Relaxed structures: Hf4CuZn3

One point defect at a time was put into Hf4CuZn3: Hf-on-Cu antisite; Zn vacancy (site 2 of 2); Hf vacancy (14-fold site). The perfect cell has 32 atoms. Its lattice was held, and the atoms relaxed.

A neutral Hf-on-Cu antisite in Hf4CuZn3 (P4/mmm), 32-atom cell, relaxed in r2SCAN:
{"group": "I4/mmm", "cell": {"a": 6.511, "c": 26.287}, "sites": [["Cu", "2b", 0, 0, 0.5], ["Cu", "4c", 0, 0.5, 0], ["Hf", "2a", 0, 0, 0], ["Hf", "16m", 0.245, 0.245, 0.4378], ["Hf", "16m", 0.2474, 0.2474, 0.1876], ["Zn", "4d", 0, 0.5, 0.25], ["Zn", "4e", 0, 0, 0.1216], ["Zn", "4e", 0, 0, 0.2515], ["Zn", "4e", 0, 0, 0.3719], ["Zn", "8g", 0, 0.5, 0.1256]]}

A neutral Hf-on-Cu antisite in Hf4CuZn3 (P4/mmm), 32-atom cell, relaxed in PBEsol:
{"group": "I4/mmm", "cell": {"a": 6.451, "c": 26.227}, "sites": [["Cu", "2a", 0, 0, 0], ["Cu", "4c", 0, 0.5, 0], ["Hf", "2b", 0, 0, 0.5], ["Hf", "16m", 0.2449, 0.2449, 0.0621], ["Hf", "16m", 0.2476, 0.2476, 0.3124], ["Zn", "4d", 0, 0.5, 0.25], ["Zn", "4e", 0, 0, 0.1278], ["Zn", "4e", 0, 0, 0.2486], ["Zn", "4e", 0, 0, 0.3781], ["Zn", "8g", 0, 0.5, 0.1254]]}

A neutral Zn vacancy (site 2 of 2) in Hf4CuZn3 (P4/mmm), 32-atom cell, relaxed in r2SCAN:
{"group": "I4mm", "cell": {"a": 6.511, "c": 26.287}, "sites": [["Cu", "2a", 0, 0, 0.2485], ["Cu", "2a", 0, 0, 0.7547], ["Cu", "4b", 0, 0.5, 0.2523], ["Hf", "8c", 0.2435, 0.2435, 0.4345], ["Hf", "8c", 0.2447, 0.2447, 0.3122], ["Hf", "8c", 0.2476, 0.2476, 0.6904], ["Hf", "8c", 0.2491, 0.2491, 0.0624], ["Zn", "2a", 0, 0, 0.1275], ["Zn", "2a", 0, 0, 0.4992], ["Zn", "2a", 0, 0, 0.6259], ["Zn", "2a", 0, 0, 0.874], ["Zn", "2a", 0, 0, 0.9968], ["Zn", "4b", 0, 0.5, 0.1266], ["Zn", "4b", 0, 0.5, 0.3735], ["Zn", "4b", 0, 0.5, 0.4985]]}

A neutral Zn vacancy (site 2 of 2) in Hf4CuZn3 (P4/mmm), 32-atom cell, relaxed in PBEsol:
{"group": "I4mm", "cell": {"a": 6.451, "c": 26.227}, "sites": [["Cu", "2a", 0, 0, 0.2486], ["Cu", "2a", 0, 0, 0.7547], ["Cu", "4b", 0, 0.5, 0.2524], ["Hf", "8c", 0.2431, 0.2431, 0.4343], ["Hf", "8c", 0.2443, 0.2443, 0.3124], ["Hf", "8c", 0.2476, 0.2476, 0.6905], ["Hf", "8c", 0.2489, 0.2489, 0.0623], ["Zn", "2a", 0, 0, 0.1277], ["Zn", "2a", 0, 0, 0.4994], ["Zn", "2a", 0, 0, 0.6258], ["Zn", "2a", 0, 0, 0.874], ["Zn", "2a", 0, 0, 0.9965], ["Zn", "4b", 0, 0.5, 0.1266], ["Zn", "4b", 0, 0.5, 0.3735], ["Zn", "4b", 0, 0.5, 0.4984]]}

A neutral Hf vacancy (14-fold site) in Hf4CuZn3 (P4/mmm), 32-atom cell, relaxed in r2SCAN:
{"group": "I4mm", "cell": {"a": 6.511, "c": 26.287}, "sites": [["Cu", "8c", 0.2304, 0.2304, 0.0043], ["Hf", "2a", 0, 0, 0.1903], ["Hf", "2a", 0, 0, 0.3127], ["Hf", "2a", 0, 0, 0.4453], ["Hf", "2a", 0, 0, 0.5634], ["Hf", "2a", 0, 0, 0.6817], ["Hf", "2a", 0, 0, 0.8162], ["Hf", "2a", 0, 0, 0.9424], ["Hf", "4b", 0, 0.5, 0.059], ["Hf", "4b", 0, 0.5, 0.1828], ["Hf", "4b", 0, 0.5, 0.3122], ["Hf", "4b", 0, 0.5, 0.4407], ["Zn", "8c", 0.2252, 0.2252, 0.1189], ["Zn", "8c", 0.2419, 0.2419, 0.7487], ["Zn", "8c", 0.2439, 0.2439, 0.3777]]}

A neutral Hf vacancy (14-fold site) in Hf4CuZn3 (P4/mmm), 32-atom cell, relaxed in PBEsol:
{"group": "I4mm", "cell": {"a": 6.451, "c": 26.227}, "sites": [["Cu", "8c", 0.2217, 0.2217, 0.0058], ["Hf", "2a", 0, 0, 0.1908], ["Hf", "2a", 0, 0, 0.3109], ["Hf", "2a", 0, 0, 0.4472], ["Hf", "2a", 0, 0, 0.5628], ["Hf", "2a", 0, 0, 0.6793], ["Hf", "2a", 0, 0, 0.8172], ["Hf", "2a", 0, 0, 0.94], ["Hf", "4b", 0, 0.5, 0.0592], ["Hf", "4b", 0, 0.5, 0.1825], ["Hf", "4b", 0, 0.5, 0.3123], ["Hf", "4b", 0, 0.5, 0.4415], ["Zn", "8c", 0.2216, 0.2216, 0.1181], ["Zn", "8c", 0.2378, 0.2378, 0.7482], ["Zn", "8c", 0.2387, 0.2387, 0.3779]]}
